Relaxed structures: NbSe2Br2

Biaxial strain was applied to NbSe2Br2 in the (001) plane. Positive strain is tensile. The atoms and the rest of the lattice relaxed, so that the only stress is the imposed one.

NbSe2Br2 (C2/m), relaxed in PBE+D3(BJ):
{"group": "C2/m", "cell": {"a": 6.603, "b": 11.676, "c": 7.01, "beta": 111.58}, "sites": [["Br", "8j", 0.2219, 0.2082, 0.7653], ["Nb", "4g", 0, 0.1262, 0], ["Se", "4i", 0.1446, 0, 0.3357], ["Se", "4i", 0.1471, 0.5, 0.8651]]}

NbSe2Br2 (C2/m), +1.2% biaxial strain in the (001) plane, relaxed in PBE+D3(BJ):
{"group": "C2/m", "cell": {"a": 6.682, "b": 11.817, "c": 6.974, "beta": 111.78}, "sites": [["Br", "8j", 0.2218, 0.2087, 0.7656], ["Nb", "4g", 0, 0.1259, 0], ["Se", "4i", 0.1424, 0, 0.3365], ["Se", "4i", 0.1516, 0.5, 0.8651]]}

NbSe2Br2 (C2/m), +2.4% biaxial strain in the (001) plane, relaxed in PBE+D3(BJ):
{"group": "C2/m", "cell": {"a": 6.761, "b": 11.957, "c": 6.943, "beta": 112.02}, "sites": [["Br", "8j", 0.2215, 0.209, 0.7658], ["Nb", "4g", 0, 0.1257, 0], ["Se", "4i", 0.1404, 0, 0.3372], ["Se", "4i", 0.156, 0.5, 0.8651]]}

NbSe2Br2 (C2/m), +3.6% biaxial strain in the (001) plane, relaxed in PBE+D3(BJ):
{"group": "C2/m", "cell": {"a": 6.84, "b": 12.097, "c": 6.911, "beta": 112.23}, "sites": [["Br", "8j", 0.2211, 0.2094, 0.7659], ["Nb", "4g", 0, 0.1254, 0], ["Se", "4i", 0.1383, 0, 0.3378], ["Se", "4i", 0.1604, 0.5, 0.8652]]}

NbSe2Br2 (C2/m), +3.6% biaxial strain in the (001) plane, other dimensions held, relaxed in PBE+D3(BJ):
{"group": "C2/m", "cell": {"a": 6.84, "b": 12.097, "c": 7.044, "beta": 112.27}, "sites": [["Br", "8j", 0.22, 0.2093, 0.7694], ["Nb", "4g", 0, 0.1254, 0], ["Se", "4i", 0.1381, 0, 0.332], ["Se", "4i", 0.1602, 0.5, 0.8668]]}
